Relaxed structures: TiCo

In TiCo, one Ti atom in 16 was replaced by Ag or In. All runs used one cell of 32 atoms, in which the atoms and the lattice relaxed.

TiCo (Pm-3m), spin-polarized, relaxed in r2SCAN+rVV10:
{"group": "Pm-3m", "cell": {"a": 2.979}, "sites": [["Co", "1b", 0.5, 0.5, 0.5], ["Ti", "1a", 0, 0, 0]]}

Ag substituting for Ti in TiCo (Pm-3m), 1 in 16, spin-polarized, relaxed in r2SCAN:
{"group": "Fm-3m", "cell": {"a": 11.946}, "sites": [["Ag", "4a", 0, 0, 0], ["Co", "32f", 0.1238, 0.1238, 0.3762], ["Co", "32f", 0.1302, 0.1302, 0.1302], ["Ti", "4b", 0, 0, 0.5], ["Ti", "8c", 0.25, 0.25, 0.25], ["Ti", "24d", 0, 0.25, 0.25], ["Ti", "24e", 0, 0, 0.2441]]}

Ag substituting for Ti in TiCo (Pm-3m), 1 in 16, spin-polarized, relaxed in PBEsol:
{"group": "Fm-3m", "cell": {"a": 11.756}, "sites": [["Ag", "4a", 0, 0, 0], ["Co", "32f", 0.1224, 0.1224, 0.3776], ["Co", "32f", 0.1323, 0.1323, 0.1323], ["Ti", "4b", 0, 0, 0.5], ["Ti", "8c", 0.25, 0.25, 0.25], ["Ti", "24d", 0, 0.25, 0.25], ["Ti", "24e", 0, 0, 0.2424]]}

Ag substituting for Ti in TiCo (Pm-3m), 1 in 16, spin-polarized, relaxed in r2SCAN+rVV10:
{"group": "Fm-3m", "cell": {"a": 11.908}, "sites": [["Ag", "4a", 0, 0, 0], ["Co", "32f", 0.1238, 0.1238, 0.3762], ["Co", "32f", 0.1301, 0.1301, 0.1301], ["Ti", "4b", 0, 0, 0.5], ["Ti", "8c", 0.25, 0.25, 0.25], ["Ti", "24d", 0, 0.25, 0.25], ["Ti", "24e", 0, 0, 0.244]]}

In substituting for Ti in TiCo (Pm-3m), 1 in 16, spin-polarized, relaxed in r2SCAN:
{"group": "Fm-3m", "cell": {"a": 11.983}, "sites": [["Co", "32f", 0.1243, 0.1243, 0.3757], ["Co", "32f", 0.1291, 0.1291, 0.1291], ["In", "4a", 0, 0, 0], ["Ti", "4b", 0, 0, 0.5], ["Ti", "8c", 0.25, 0.25, 0.25], ["Ti", "24d", 0, 0.25, 0.25], ["Ti", "24e", 0, 0, 0.2484]]}

In substituting for Ti in TiCo (Pm-3m), 1 in 16, spin-polarized, relaxed in PBEsol:
{"group": "Fm-3m", "cell": {"a": 11.798}, "sites": [["Co", "32f", 0.1238, 0.1238, 0.3762], ["Co", "32f", 0.1297, 0.1297, 0.1297], ["In", "4a", 0, 0, 0], ["Ti", "4b", 0, 0, 0.5], ["Ti", "8c", 0.25, 0.25, 0.25], ["Ti", "24d", 0, 0.25, 0.25], ["Ti", "24e", 0, 0, 0.2487]]}

In substituting for Ti in TiCo (Pm-3m), 1 in 16, spin-polarized, relaxed in r2SCAN+rVV10:
{"group": "Fm-3m", "cell": {"a": 11.945}, "sites": [["Co", "32f", 0.1243, 0.1243, 0.3757], ["Co", "32f", 0.129, 0.129, 0.129], ["In", "4a", 0, 0, 0], ["Ti", "4b", 0, 0, 0.5], ["Ti", "8c", 0.25, 0.25, 0.25], ["Ti", "24d", 0, 0.25, 0.25], ["Ti", "24e", 0, 0, 0.2483]]}
